Relaxed structures: Mo6SbS8

The amount of Cl in Mo6SbS8 was varied, by putting it in place of one S atom (next to 4 Mo) in cells of 30 and 15 atoms. In each cell the atoms and the lattice relaxed.

Mo6SbS8 (R-3), relaxed in rev-vdW-DF2 (CP2K):
{"group": "R-3", "cell": {"a": 9.195, "c": 11.291}, "sites": [["Mo", "18f", 0.0159, 0.1763, 0.4002], ["S", "6c", 0, 0, 0.239], ["S", "18f", 0.0043, 0.3777, 0.251], ["Sb", "3a", 0, 0, 0]]}

Cl substituting for S (next to 4 Mo) in Mo6SbS8 (R-3), 6.25% Cl, relaxed in PBEsol (our DFT code):
30
Lattice="9.1237 0.0569 -0.0527 4.6106 7.9867 0.0104 -4.6211 -2.6471 7.4297" pbc="T T T"
Mo 8.247 4.07 0.705
Mo 10.68 5.206 0.706
Mo 8.509 6.73 0.675
S 10.866 7.605 0.849
S 10.25 2.766 0.875
S 6.338 5.696 0.858
S 4.552 2.635 1.071
S -0.03 0.059 2.645
Cl 3.411 0.024 2.759
S 7.432 3.123 2.79
S 2.835 4.993 2.829
Mo 9.807 3.98 2.946
Mo 7.626 5.506 2.914
Mo 10.054 6.632 2.913
Sb 4.824 3.008 3.693
Mo -0.92 -1.228 4.45
Mo 1.484 -0.098 4.474
S 6.268 0.411 4.548
Mo -0.685 1.429 4.478
S 1.653 2.287 4.637
S 5.702 5.421 4.612
S 9.153 5.405 4.737
S 4.516 2.672 6.324
S -1.744 -2.251 6.501
S 2.766 -0.323 6.531
S -1.145 2.629 6.548
Mo 0.597 -1.39 6.679
Mo -1.606 0.141 6.693
Mo 0.835 1.269 6.696
Sb 8.977 5.236 7.371

Cl substituting for S (next to 4 Mo) in Mo6SbS8 (R-3), 6.25% Cl, relaxed in rev-vdW-DF2 (CP2K):
30
Lattice="9.2225 0.0273 -0.0398 4.6342 8.0493 0.0175 -4.6515 -2.6575 7.5221" pbc="T T T"
Mo 8.342 4.08 0.739
Mo 10.778 5.242 0.735
Mo 8.581 6.746 0.712
S 10.371 2.757 0.907
S 6.387 5.691 0.896
S 10.94 7.67 0.887
S 4.593 2.653 1.074
S -0.026 0.048 2.7
Cl 3.43 0.028 2.792
S 7.52 3.092 2.828
S 2.855 5.069 2.854
Mo 9.905 3.998 2.986
Mo 7.7 5.505 2.957
Mo 10.128 6.659 2.956
Sb 4.799 2.984 3.757
Mo -0.906 -1.243 4.523
Mo 1.492 -0.085 4.548
Mo -0.697 1.424 4.544
S 6.336 0.358 4.631
S 1.664 2.331 4.705
S 5.777 5.461 4.697
S 9.231 5.42 4.793
S 4.576 2.682 6.435
S -1.738 -2.297 6.585
S 2.81 -0.304 6.607
S -1.179 2.648 6.617
Mo 0.624 -1.388 6.763
Mo -1.6 0.133 6.769
Mo 0.832 1.287 6.775
Sb 9.156 5.348 7.476

Cl substituting for S (next to 4 Mo) in Mo6SbS8 (R-3), 12.5% Cl, relaxed in PBEsol (our DFT code):
15
Lattice="0.088 5.3302 -3.6644 4.6074 -2.6605 -3.7665 -4.5785 -2.7453 -3.6698" pbc="T T T"
S 0.037 -0.076 -8.473
Mo -0.849 -1.33 -6.65
Mo -0.591 1.306 -6.659
Mo 1.563 -0.192 -6.645
S 1.176 -2.655 -6.505
S -2.775 0.246 -6.526
S 1.736 2.189 -6.504
S -1.676 -2.332 -4.591
S 2.856 -0.385 -4.585
Cl -1.098 2.577 -4.577
Mo -1.494 0.066 -4.455
Mo 0.927 1.195 -4.451
Mo 0.701 -1.455 -4.424
Sb -4.293 -2.371 -3.706
S 0.022 -0.056 -2.625

Cl substituting for S (next to 4 Mo) in Mo6SbS8 (R-3), 12.5% Cl, relaxed in r2SCAN (our DFT code):
15
Lattice="0.0828 5.4857 -3.6586 4.7282 -2.7674 -3.7938 -4.6633 -2.8263 -3.674" pbc="T T T"
S 0.046 -0.109 -8.51
Mo -0.603 1.257 -6.657
Mo -0.817 -1.368 -6.636
Mo 1.562 -0.197 -6.649
S 1.279 -2.694 -6.529
S -2.789 0.149 -6.548
S 1.709 2.214 -6.53
S -1.665 -2.437 -4.583
S 2.921 -0.389 -4.587
Cl -1.159 2.58 -4.559
Mo -1.471 0.008 -4.472
Mo 0.913 1.168 -4.473
Mo 0.736 -1.477 -4.436
Sb -4.324 -2.193 -3.788
S 0.03 -0.095 -2.602

Cl substituting for S (next to 4 Mo) in Mo6SbS8 (R-3), 12.5% Cl, relaxed in rev-vdW-DF2 (CP2K):
15
Lattice="0.0466 5.3718 -3.7096 4.6489 -2.7149 -3.809 -4.6094 -2.7461 -3.7377" pbc="T T T"
S 0.034 -0.081 -8.569
Mo -0.847 -1.348 -6.736
Mo 1.558 -0.183 -6.723
Mo -0.619 1.303 -6.746
S 1.205 -2.683 -6.588
S -2.819 0.231 -6.608
S 1.735 2.231 -6.586
S -1.676 -2.379 -4.667
S 2.88 -0.359 -4.66
Cl -1.142 2.629 -4.659
Mo 0.702 -1.459 -4.5
Mo -1.515 0.046 -4.528
Mo 0.909 1.202 -4.523
Sb -4.422 -2.463 -3.757
S 0.009 -0.057 -2.682
